Relaxed structures: KZn2Ga2

Films of KZn2Ga2 with (100) faces were cut to different thicknesses. Each has the bulk's composition, and bare surfaces. The in-plane lattice was held at the bulk's, and all atoms relaxed.

The (100) surface of KZn2Ga2 (P4/nmm), 4.4 Å film, relaxed in PBE (GPAW):
10
Lattice="4.4397 0 0 0 11.2231 0 0 0 15.2228" pbc="T T F"
K 0 8.597 5.954
Ga 0 1.389 6.325
Zn 2.22 0.258 6.834
Zn 0 3.856 6.751
Ga 2.22 5.269 6.882
Ga 0 5.954 8.341
Zn 0 10.965 8.389
Zn 2.22 7.367 8.472
Ga 2.22 9.834 8.898
K 2.22 2.626 9.269

The (100) surface of KZn2Ga2 (P4/nmm), 6.7 Å film, relaxed in PBE (GPAW):
15
Lattice="4.4397 0 0 0 11.2231 0 0 0 17.4457" pbc="T T F"
K 0 8.43 6.203
Zn 0 4.109 6.481
Ga 0 1.505 6.644
Ga 2.22 5.555 6.593
Zn 2.22 0.152 6.992
K 2.22 2.931 8.723
Ga 0 5.667 8.723
Zn 2.22 7.062 8.723
Ga 2.22 9.495 8.723
Zn 0 11.052 8.723
Zn 2.22 0.152 10.453
Ga 0 1.505 10.802
Ga 2.22 5.555 10.853
Zn 0 4.109 10.964
K 0 8.43 11.243

The (100) surface of KZn2Ga2 (P4/nmm), 8.9 Å film, relaxed in PBE (GPAW):
20
Lattice="4.4397 0 0 0 11.2231 0 0 0 19.6685" pbc="T T F"
K 0 8.477 6.248
Zn 0 4.132 6.362
Ga 0 1.516 6.488
Ga 2.22 5.551 6.522
Zn 2.22 0.219 6.96
Ga 0 5.631 8.62
K 2.22 2.932 8.728
Zn 2.22 7.05 8.694
Zn 0 11.187 8.68
Ga 2.22 9.657 8.882
Ga 0 1.566 10.787
K 0 8.291 10.94
Zn 2.22 0.036 10.988
Zn 0 4.173 10.974
Ga 2.22 5.592 11.048
Zn 0 11.004 12.708
Ga 0 5.672 13.146
Ga 2.22 9.707 13.18
Zn 2.22 7.091 13.307
K 2.22 2.746 13.421
